Relaxed structures: HfTi3Si4

Biaxial strain was applied to HfTi3Si4 in the (001) plane. Positive strain is tensile. Indices refer to the conventional cell of the ordered crystal (Pmn21). The atoms and the rest of the lattice relaxed, so that the only stress is the imposed one.

HfTi3Si4 (Pmn21), relaxed in LDA (Quantum ESPRESSO):
{"group": "Pmn2_1", "cell": {"a": 3.626, "b": 12.993, "c": 4.994}, "sites": [["Hf", "2a", 0, 0.5369, 0.1279], ["Si", "2a", 0, 0.0997, 0.6449], ["Si", "2a", 0, 0.3423, 0.8552], ["Si", "2a", 0, 0.614, 0.6445], ["Si", "2a", 0, 0.8562, 0.8549], ["Ti", "2a", 0, 0.0372, 0.1291], ["Ti", "2a", 0, 0.2809, 0.3718], ["Ti", "2a", 0, 0.7935, 0.3716]]}

HfTi3Si4 (Pmn21), relaxed in PW91 (SIESTA):
{"group": "Pmn2_1", "cell": {"a": 3.692, "b": 13.293, "c": 5.09}, "sites": [["Hf", "2a", 0, 0.5373, 0.1272], ["Si", "2a", 0, 0.0998, 0.6445], ["Si", "2a", 0, 0.3429, 0.8554], ["Si", "2a", 0, 0.6127, 0.6447], ["Si", "2a", 0, 0.8558, 0.8552], ["Ti", "2a", 0, 0.0373, 0.128], ["Ti", "2a", 0, 0.2815, 0.3724], ["Ti", "2a", 0, 0.793, 0.3726]]}

HfTi3Si4 (Pmn21), -0.5% biaxial strain in the (001) plane, relaxed in LDA (Quantum ESPRESSO):
{"group": "Pmn2_1", "cell": {"a": 3.608, "b": 12.927, "c": 5.007}, "sites": [["Hf", "2a", 0, 0.5375, 0.1272], ["Si", "2a", 0, 0.0995, 0.6446], ["Si", "2a", 0, 0.3421, 0.8557], ["Si", "2a", 0, 0.6139, 0.644], ["Si", "2a", 0, 0.856, 0.8553], ["Ti", "2a", 0, 0.0377, 0.1284], ["Ti", "2a", 0, 0.2813, 0.3725], ["Ti", "2a", 0, 0.794, 0.3723]]}

HfTi3Si4 (Pmn21), -0.5% biaxial strain in the (001) plane, relaxed in PW91 (SIESTA):
{"group": "Pmn2_1", "cell": {"a": 3.673, "b": 13.227, "c": 5.103}, "sites": [["Hf", "2a", 0, 0.5378, 0.1265], ["Si", "2a", 0, 0.0996, 0.6441], ["Si", "2a", 0, 0.3426, 0.8558], ["Si", "2a", 0, 0.6126, 0.6442], ["Si", "2a", 0, 0.8556, 0.8556], ["Ti", "2a", 0, 0.0377, 0.1273], ["Ti", "2a", 0, 0.2818, 0.3731], ["Ti", "2a", 0, 0.7936, 0.3734]]}

HfTi3Si4 (Pmn21), -1% biaxial strain in the (001) plane, relaxed in LDA (Quantum ESPRESSO):
{"group": "Pmn2_1", "cell": {"a": 3.59, "b": 12.862, "c": 5.021}, "sites": [["Hf", "2a", 0, 0.538, 0.1265], ["Si", "2a", 0, 0.0993, 0.6442], ["Si", "2a", 0, 0.3418, 0.8561], ["Si", "2a", 0, 0.6137, 0.6435], ["Si", "2a", 0, 0.8559, 0.8558], ["Ti", "2a", 0, 0.0381, 0.1276], ["Ti", "2a", 0, 0.2817, 0.3732], ["Ti", "2a", 0, 0.7945, 0.3731]]}

HfTi3Si4 (Pmn21), -1% biaxial strain in the (001) plane, relaxed in PW91 (SIESTA):
{"group": "Pmn2_1", "cell": {"a": 3.655, "b": 13.16, "c": 5.117}, "sites": [["Hf", "2a", 0, 0.5383, 0.1258], ["Si", "2a", 0, 0.0995, 0.6438], ["Si", "2a", 0, 0.3423, 0.8562], ["Si", "2a", 0, 0.6125, 0.6436], ["Si", "2a", 0, 0.8555, 0.8561], ["Ti", "2a", 0, 0.0382, 0.1266], ["Ti", "2a", 0, 0.2822, 0.3737], ["Ti", "2a", 0, 0.7941, 0.3742]]}

HfTi3Si4 (Pmn21), -1.5% biaxial strain in the (001) plane, relaxed in LDA (Quantum ESPRESSO):
{"group": "Pmn2_1", "cell": {"a": 3.572, "b": 12.797, "c": 5.035}, "sites": [["Hf", "2a", 0, 0.5385, 0.1257], ["Si", "2a", 0, 0.0992, 0.6438], ["Si", "2a", 0, 0.3415, 0.8565], ["Si", "2a", 0, 0.6136, 0.643], ["Si", "2a", 0, 0.8558, 0.8562], ["Ti", "2a", 0, 0.0386, 0.1269], ["Ti", "2a", 0, 0.2822, 0.3739], ["Ti", "2a", 0, 0.795, 0.3739]]}

HfTi3Si4 (Pmn21), -1.5% biaxial strain in the (001) plane, relaxed in PW91 (SIESTA):
{"group": "Pmn2_1", "cell": {"a": 3.636, "b": 13.094, "c": 5.131}, "sites": [["Hf", "2a", 0, 0.5388, 0.125], ["Si", "2a", 0, 0.0993, 0.6434], ["Si", "2a", 0, 0.3421, 0.8567], ["Si", "2a", 0, 0.6124, 0.6431], ["Si", "2a", 0, 0.8554, 0.8566], ["Ti", "2a", 0, 0.0386, 0.1258], ["Ti", "2a", 0, 0.2826, 0.3744], ["Ti", "2a", 0, 0.7946, 0.375]]}

HfTi3Si4 (Pmn21), -1.5% biaxial strain in the (001) plane, other dimensions held, relaxed in LDA (Quantum ESPRESSO):
{"group": "Pmn2_1", "cell": {"a": 3.572, "b": 12.797, "c": 4.994}, "sites": [["Hf", "2a", 0, 0.5379, 0.1265], ["Si", "2a", 0, 0.0993, 0.6443], ["Si", "2a", 0, 0.3416, 0.856], ["Si", "2a", 0, 0.6139, 0.6435], ["Si", "2a", 0, 0.8559, 0.8557], ["Ti", "2a", 0, 0.0381, 0.1276], ["Ti", "2a", 0, 0.2817, 0.3732], ["Ti", "2a", 0, 0.7946, 0.3731]]}

HfTi3Si4 (Pmn21), -1.5% biaxial strain in the (001) plane, other dimensions held, relaxed in PW91 (SIESTA):
{"group": "Pmn2_1", "cell": {"a": 3.636, "b": 13.094, "c": 5.09}, "sites": [["Hf", "2a", 0, 0.5383, 0.1258], ["Si", "2a", 0, 0.0994, 0.6437], ["Si", "2a", 0, 0.3422, 0.8563], ["Si", "2a", 0, 0.6127, 0.6435], ["Si", "2a", 0, 0.8556, 0.8562], ["Ti", "2a", 0, 0.0382, 0.1265], ["Ti", "2a", 0, 0.2822, 0.3738], ["Ti", "2a", 0, 0.7942, 0.3742]]}
